Relaxed structures: Nb4VCr2N7

In Nb4VCr2N7, every Nb atom was replaced by Zr, Hf or Ta. Each began in the structure of Nb4VCr2N7, and the atoms and the lattice relaxed within its symmetry.

Zr4VCr2N7 (C2/m), held on the lattice of Nb4VCr2N7, spin-polarized, relaxed in PBEsol:
{"group": "C2/m", "cell": {"a": 9.525, "b": 4.259, "c": 6.784, "beta": 98.32}, "sites": [["Cr", "4i", 0.0677, 0, 0.7166], ["N", "2a", 0, 0, 0], ["N", "4i", 0.0702, 0.5, 0.7264], ["N", "4i", 0.1316, 0, 0.4367], ["N", "4i", 0.2173, 0.5, 0.1471], ["V", "2b", 0, 0.5, 0], ["Zr", "4i", 0.1388, 0.5, 0.4281], ["Zr", "4i", 0.2117, 0, 0.1383]]}
